Relaxed structures: Ca4Bi2O

A uniaxial stress strained Ca4Bi2O along [001]. Positive strain is tensile. Indices refer to the conventional cell of the ordered crystal (I4/mmm). The atoms and the rest of the lattice relaxed, so that the only stress is the imposed one.

Ca4Bi2O (I4/mmm), relaxed in PBEsol (VASP):
{"group": "I4/mmm", "cell": {"a": 4.699, "c": 16.363}, "sites": [["Bi", "4e", 0, 0, 0.1409], ["Ca", "4c", 0, 0.5, 0], ["Ca", "4e", 0, 0, 0.3373], ["O", "2b", 0, 0, 0.5]]}

Ca4Bi2O (I4/mmm), relaxed in LAK (VASP):
{"group": "I4/mmm", "cell": {"a": 4.802, "c": 16.628}, "sites": [["Bi", "4e", 0, 0, 0.1423], ["Ca", "4c", 0, 0.5, 0], ["Ca", "4e", 0, 0, 0.3409], ["O", "2b", 0, 0, 0.5]]}

Ca4Bi2O (I4/mmm), relaxed in PBE+D3(BJ) (CP2K):
{"group": "I4/mmm", "cell": {"a": 4.727, "c": 16.466}, "sites": [["Bi", "4e", 0, 0, 0.1415], ["Ca", "4c", 0, 0.5, 0], ["Ca", "4e", 0, 0, 0.337], ["O", "2b", 0, 0, 0.5]]}

Ca4Bi2O (I4/mmm), -3% uniaxial strain along [001], relaxed in PBEsol (VASP):
{"group": "I4/mmm", "cell": {"a": 4.73, "c": 15.872}, "sites": [["Bi", "4e", 0, 0, 0.1413], ["Ca", "4c", 0, 0.5, 0], ["Ca", "4e", 0, 0, 0.3387], ["O", "2b", 0, 0, 0.5]]}

Ca4Bi2O (I4/mmm), -3% uniaxial strain along [001], relaxed in PBE+D3(BJ) (CP2K):
{"group": "I4/mmm", "cell": {"a": 4.756, "c": 15.972}, "sites": [["Bi", "4e", 0, 0, 0.1419], ["Ca", "4c", 0, 0.5, 0], ["Ca", "4e", 0, 0, 0.3384], ["O", "2b", 0, 0, 0.5]]}

Ca4Bi2O (I4/mmm), -1.5% uniaxial strain along [001], relaxed in PBEsol (VASP):
{"group": "I4/mmm", "cell": {"a": 4.714, "c": 16.117}, "sites": [["Bi", "4e", 0, 0, 0.1412], ["Ca", "4c", 0, 0.5, 0], ["Ca", "4e", 0, 0, 0.338], ["O", "2b", 0, 0, 0.5]]}

Ca4Bi2O (I4/mmm), -1.5% uniaxial strain along [001], relaxed in PBE+D3(BJ) (CP2K):
{"group": "I4/mmm", "cell": {"a": 4.741, "c": 16.219}, "sites": [["Bi", "4e", 0, 0, 0.1418], ["Ca", "4c", 0, 0.5, 0], ["Ca", "4e", 0, 0, 0.3377], ["O", "2b", 0, 0, 0.5]]}

Ca4Bi2O (I4/mmm), +1.5% uniaxial strain along [001], relaxed in PBEsol (VASP):
{"group": "I4/mmm", "cell": {"a": 4.685, "c": 16.608}, "sites": [["Bi", "4e", 0, 0, 0.1406], ["Ca", "4c", 0, 0.5, 0], ["Ca", "4e", 0, 0, 0.3365], ["O", "2b", 0, 0, 0.5]]}

Ca4Bi2O (I4/mmm), +1.5% uniaxial strain along [001], relaxed in PBE+D3(BJ) (CP2K):
{"group": "I4/mmm", "cell": {"a": 4.713, "c": 16.713}, "sites": [["Bi", "4e", 0, 0, 0.1412], ["Ca", "4c", 0, 0.5, 0], ["Ca", "4e", 0, 0, 0.3362], ["O", "2b", 0, 0, 0.5]]}

Ca4Bi2O (I4/mmm), +3% uniaxial strain along [001], relaxed in PBEsol (VASP):
{"group": "I4/mmm", "cell": {"a": 4.671, "c": 16.853}, "sites": [["Bi", "4e", 0, 0, 0.1403], ["Ca", "4c", 0, 0.5, 0], ["Ca", "4e", 0, 0, 0.3358], ["O", "2b", 0, 0, 0.5]]}

Ca4Bi2O (I4/mmm), +3% uniaxial strain along [001], relaxed in LAK (VASP):
{"group": "I4/mmm", "cell": {"a": 4.771, "c": 17.128}, "sites": [["Bi", "4e", 0, 0, 0.1415], ["Ca", "4c", 0, 0.5, 0], ["Ca", "4e", 0, 0, 0.3397], ["O", "2b", 0, 0, 0.5]]}

Ca4Bi2O (I4/mmm), +3% uniaxial strain along [001], relaxed in PBE+D3(BJ) (CP2K):
{"group": "I4/mmm", "cell": {"a": 4.701, "c": 16.96}, "sites": [["Bi", "4e", 0, 0, 0.1408], ["Ca", "4c", 0, 0.5, 0], ["Ca", "4e", 0, 0, 0.3355], ["O", "2b", 0, 0, 0.5]]}

Ca4Bi2O (I4/mmm), +3% uniaxial strain along [001], other dimensions held, relaxed in PBEsol (VASP):
{"group": "I4/mmm", "cell": {"a": 4.699, "c": 16.853}, "sites": [["Bi", "4e", 0, 0, 0.1401], ["Ca", "4c", 0, 0.5, 0], ["Ca", "4e", 0, 0, 0.3363], ["O", "2b", 0, 0, 0.5]]}

Ca4Bi2O (I4/mmm), +3% uniaxial strain along [001], other dimensions held, relaxed in PBE+D3(BJ) (CP2K):
{"group": "I4/mmm", "cell": {"a": 4.727, "c": 16.96}, "sites": [["Bi", "4e", 0, 0, 0.1407], ["Ca", "4c", 0, 0.5, 0], ["Ca", "4e", 0, 0, 0.3358], ["O", "2b", 0, 0, 0.5]]}
